Relaxed structures: FePdAl2

In FePdAl2, one Al atom in 16 was replaced by Si or Zn. All runs used one cell of 32 atoms, in which the atoms and the lattice relaxed.

FePdAl2 (P4/mmm), relaxed in r2SCAN (VASP):
{"group": "P4/mmm", "cell": {"a": 2.936, "c": 5.892}, "sites": [["Al", "2h", 0.5, 0.5, 0.2228], ["Fe", "1a", 0, 0, 0], ["Pd", "1b", 0, 0, 0.5]]}

Si substituting for Al in FePdAl2 (P4/mmm), 1 in 16, relaxed in r2SCAN (VASP):
{"group": "I4mm", "cell": {"a": 8.292, "c": 11.759}, "sites": [["Al", "2a", 0, 0, 0.3898], ["Al", "2a", 0, 0, 0.6125], ["Al", "2a", 0, 0, 0.8845], ["Al", "4b", 0, 0.5, 0.1122], ["Al", "4b", 0, 0.5, 0.3879], ["Al", "8c", 0.2482, 0.2482, 0.6126], ["Al", "8c", 0.2498, 0.2498, 0.8884], ["Fe", "8d", 0, 0.2453, 0.0026], ["Fe", "8d", 0, 0.2506, 0.5], ["Pd", "8d", 0, 0.2461, 0.2485], ["Pd", "8d", 0, 0.2514, 0.7506], ["Si", "2a", 0, 0, 0.1021]]}

Si substituting for Al in FePdAl2 (P4/mmm), 1 in 16, relaxed in PBEsol (VASP):
{"group": "I4mm", "cell": {"a": 8.282, "c": 11.734}, "sites": [["Al", "2a", 0, 0, 0.389], ["Al", "2a", 0, 0, 0.613], ["Al", "2a", 0, 0, 0.884], ["Al", "4b", 0, 0.5, 0.1127], ["Al", "4b", 0, 0.5, 0.3874], ["Al", "8c", 0.2482, 0.2482, 0.6132], ["Al", "8c", 0.2497, 0.2497, 0.8879], ["Fe", "8d", 0, 0.2452, 0.0028], ["Fe", "8d", 0, 0.2506, 0.4999], ["Pd", "8d", 0, 0.2459, 0.2484], ["Pd", "8d", 0, 0.2515, 0.7507], ["Si", "2a", 0, 0, 0.1031]]}

Zn substituting for Al in FePdAl2 (P4/mmm), 1 in 16, relaxed in r2SCAN (VASP):
{"group": "I4mm", "cell": {"a": 8.304, "c": 11.794}, "sites": [["Al", "2a", 0, 0, 0.3884], ["Al", "2a", 0, 0, 0.6109], ["Al", "2a", 0, 0, 0.8912], ["Al", "4b", 0, 0.5, 0.111], ["Al", "4b", 0, 0.5, 0.3883], ["Al", "8c", 0.2493, 0.2493, 0.111], ["Al", "8c", 0.2498, 0.2498, 0.3888], ["Fe", "8d", 0, 0.2497, 0.5002], ["Fe", "8d", 0, 0.2518, 0.999], ["Pd", "8d", 0, 0.2493, 0.7497], ["Pd", "8d", 0, 0.2516, 0.2508], ["Zn", "2a", 0, 0, 0.1128]]}

Zn substituting for Al in FePdAl2 (P4/mmm), 1 in 16, relaxed in PBEsol (VASP):
{"group": "I4mm", "cell": {"a": 8.289, "c": 11.769}, "sites": [["Al", "2a", 0, 0, 0.3876], ["Al", "2a", 0, 0, 0.6116], ["Al", "2a", 0, 0, 0.8905], ["Al", "4b", 0, 0.5, 0.1117], ["Al", "4b", 0, 0.5, 0.3875], ["Al", "8c", 0.2492, 0.2492, 0.1118], ["Al", "8c", 0.2498, 0.2498, 0.3881], ["Fe", "8d", 0, 0.2497, 0.5002], ["Fe", "8d", 0, 0.2516, 0.9991], ["Pd", "8d", 0, 0.2493, 0.7498], ["Pd", "8d", 0, 0.2513, 0.2507], ["Zn", "2a", 0, 0, 0.1133]]}
